Relaxed structures: Al5As2Sb3

In Al5As2Sb3, every Al atom was replaced by B, Ga or In. Each began in the structure of Al5As2Sb3, and the atoms and the lattice relaxed within its symmetry.

Al5As2Sb3 (Imm2), relaxed in r2SCAN (our DFT code):
{"group": "Imm2", "cell": {"a": 4.228, "b": 21.19, "c": 5.955}, "sites": [["Al", "2a", 0, 0, 0.9863], ["Al", "4d", 0, 0.2068, 0.0201], ["Al", "4d", 0, 0.3927, 0.985], ["As", "4d", 0, 0.2962, 0.751], ["Sb", "2b", 0, 0.5, 0.7502], ["Sb", "4d", 0, 0.1063, 0.7508]]}

Al5As2Sb3 (Imm2), relaxed in PBEsol (our DFT code):
{"group": "Imm2", "cell": {"a": 4.22, "b": 21.137, "c": 5.938}, "sites": [["Al", "2a", 0, 0, 0.9858], ["Al", "4d", 0, 0.2069, 0.0206], ["Al", "4d", 0, 0.3927, 0.9849], ["As", "4d", 0, 0.2962, 0.7505], ["Sb", "2b", 0, 0.5, 0.7503], ["Sb", "4d", 0, 0.1064, 0.7509]]}

Al5As2Sb3 (Imm2), relaxed in GAM (VASP):
{"group": "Imm2", "cell": {"a": 4.298, "b": 21.52, "c": 6.054}, "sites": [["Al", "2b", 0, 0.5, 0.9879], ["Al", "4d", 0, 0.1071, 0.9859], ["Al", "4d", 0, 0.2936, 0.0184], ["As", "4d", 0, 0.2036, 0.7518], ["Sb", "2a", 0, 0, 0.7494], ["Sb", "4d", 0, 0.3943, 0.7501]]}

Al5As2Sb3 (Imm2), relaxed in LDA (CP2K):
{"group": "Imm2", "cell": {"a": 4.185, "b": 20.951, "c": 5.89}, "sites": [["Al", "2b", 0, 0.5, 0.9866], ["Al", "4d", 0, 0.107, 0.9857], ["Al", "4d", 0, 0.2933, 0.0197], ["As", "4d", 0, 0.2037, 0.7507], ["Sb", "2a", 0, 0, 0.7499], ["Sb", "4d", 0, 0.3938, 0.7507]]}

B5As2Sb3 (Imm2), relaxed in PBEsol (our DFT code):
{"group": "Imm2", "cell": {"a": 3.567, "b": 17.874, "c": 5.031}, "sites": [["As", "4d", 0, 0.2966, 0.7558], ["B", "2a", 0, 0, 0.9846], ["B", "4d", 0, 0.207, 0.022], ["B", "4d", 0, 0.3928, 0.9833], ["Sb", "2b", 0, 0.5, 0.7461], ["Sb", "4d", 0, 0.1058, 0.7485]]}

B5As2Sb3 (Imm2), relaxed in GAM (VASP):
{"group": "Imm2", "cell": {"a": 3.581, "b": 17.931, "c": 5.054}, "sites": [["As", "4d", 0, 0.2031, 0.7566], ["B", "2b", 0, 0.5, 0.986], ["B", "4d", 0, 0.1066, 0.9846], ["B", "4d", 0, 0.2937, 0.0204], ["Sb", "2a", 0, 0, 0.745], ["Sb", "4d", 0, 0.3949, 0.748]]}

B5As2Sb3 (Imm2), relaxed in LDA (CP2K):
{"group": "Imm2", "cell": {"a": 3.545, "b": 17.74, "c": 4.997}, "sites": [["As", "4d", 0, 0.2966, 0.244], ["B", "2a", 0, 0, 0.015], ["B", "4d", 0, 0.2068, 0.9785], ["B", "4d", 0, 0.393, 0.016], ["Sb", "2b", 0, 0.5, 0.2545], ["Sb", "4d", 0, 0.1058, 0.2517]]}

Ga5As2Sb3 (Imm2), relaxed in GAM (VASP):
{"group": "Imm2", "cell": {"a": 4.344, "b": 21.699, "c": 6.11}, "sites": [["As", "4d", 0, 0.2969, 0.7528], ["Ga", "2a", 0, 0, 0.9887], ["Ga", "4d", 0, 0.2059, 0.0172], ["Ga", "4d", 0, 0.3936, 0.9874], ["Sb", "2b", 0, 0.5, 0.7479], ["Sb", "4d", 0, 0.1051, 0.7492]]}

Ga5As2Sb3 (Imm2), relaxed in LDA (CP2K):
{"group": "Imm2", "cell": {"a": 4.17, "b": 20.841, "c": 5.863}, "sites": [["As", "4d", 0, 0.2033, 0.7519], ["Ga", "2b", 0, 0.5, 0.9866], ["Ga", "4d", 0, 0.1064, 0.9867], ["Ga", "4d", 0, 0.2938, 0.0192], ["Sb", "2a", 0, 0, 0.7483], ["Sb", "4d", 0, 0.3943, 0.7498]]}

In5As2Sb3 (Imm2), relaxed in r2SCAN (our DFT code):
{"group": "Imm2", "cell": {"a": 4.514, "b": 22.59, "c": 6.357}, "sites": [["As", "4d", 0, 0.2967, 0.2487], ["In", "2a", 0, 0, 0.0137], ["In", "4d", 0, 0.206, 0.9809], ["In", "4d", 0, 0.3939, 0.0134], ["Sb", "2b", 0, 0.5, 0.2511], ["Sb", "4d", 0, 0.1056, 0.2496]]}

In5As2Sb3 (Imm2), relaxed in PBEsol (our DFT code):
{"group": "Imm2", "cell": {"a": 4.494, "b": 22.474, "c": 6.323}, "sites": [["As", "4d", 0, 0.2967, 0.7509], ["In", "2a", 0, 0, 0.9863], ["In", "4d", 0, 0.206, 0.0193], ["In", "4d", 0, 0.3939, 0.9867], ["Sb", "2b", 0, 0.5, 0.7489], ["Sb", "4d", 0, 0.1057, 0.7504]]}

In5As2Sb3 (Imm2), relaxed in GAM (VASP):
{"group": "Imm2", "cell": {"a": 4.652, "b": 23.252, "c": 6.547}, "sites": [["As", "4d", 0, 0.203, 0.7518], ["In", "2b", 0, 0.5, 0.989], ["In", "4d", 0, 0.106, 0.9879], ["In", "4d", 0, 0.2944, 0.0167], ["Sb", "2a", 0, 0, 0.7487], ["Sb", "4d", 0, 0.3951, 0.7497]]}

In5As2Sb3 (Imm2), relaxed in LDA (CP2K):
{"group": "Imm2", "cell": {"a": 4.46, "b": 22.292, "c": 6.274}, "sites": [["As", "4d", 0, 0.2968, 0.7509], ["In", "2a", 0, 0, 0.9867], ["In", "4d", 0, 0.2059, 0.0188], ["In", "4d", 0, 0.3941, 0.9873], ["Sb", "2b", 0, 0.5, 0.7488], ["Sb", "4d", 0, 0.1055, 0.7503]]}

Ga5As2Sb3 (Imm2), held on the lattice of Al5As2Sb3, relaxed in r2SCAN (our DFT code):
{"group": "Imm2", "cell": {"a": 4.228, "b": 21.19, "c": 5.955}, "sites": [["As", "4d", 0, 0.2967, 0.7525], ["Ga", "2a", 0, 0, 0.987], ["Ga", "4d", 0, 0.2062, 0.0187], ["Ga", "4d", 0, 0.3934, 0.9862], ["Sb", "2b", 0, 0.5, 0.7485], ["Sb", "4d", 0, 0.1056, 0.7498]]}

Ga5As2Sb3 (Imm2), held on the lattice of Al5As2Sb3, relaxed in PBEsol (our DFT code):
{"group": "Imm2", "cell": {"a": 4.22, "b": 21.137, "c": 5.938}, "sites": [["As", "4d", 0, 0.2034, 0.2479], ["Ga", "2b", 0, 0.5, 0.0134], ["Ga", "4d", 0, 0.1066, 0.0139], ["Ga", "4d", 0, 0.2937, 0.9808], ["Sb", "2a", 0, 0, 0.2512], ["Sb", "4d", 0, 0.3943, 0.2501]]}

Ga5As2Sb3 (Imm2), held on the lattice of Al5As2Sb3, relaxed in GAM (VASP):
{"group": "Imm2", "cell": {"a": 4.298, "b": 21.519, "c": 6.054}, "sites": [["As", "4d", 0, 0.2031, 0.7526], ["Ga", "2b", 0, 0.5, 0.988], ["Ga", "4d", 0, 0.1063, 0.987], ["Ga", "4d", 0, 0.294, 0.0177], ["Sb", "2a", 0, 0, 0.7483], ["Sb", "4d", 0, 0.3948, 0.7496]]}

Ga5As2Sb3 (Imm2), held on the lattice of Al5As2Sb3, relaxed in LDA (CP2K):
{"group": "Imm2", "cell": {"a": 4.185, "b": 20.951, "c": 5.89}, "sites": [["As", "4d", 0, 0.2967, 0.7521], ["Ga", "2a", 0, 0, 0.9869], ["Ga", "4d", 0, 0.2061, 0.0187], ["Ga", "4d", 0, 0.3936, 0.9867], ["Sb", "2b", 0, 0.5, 0.7485], ["Sb", "4d", 0, 0.1055, 0.7498]]}
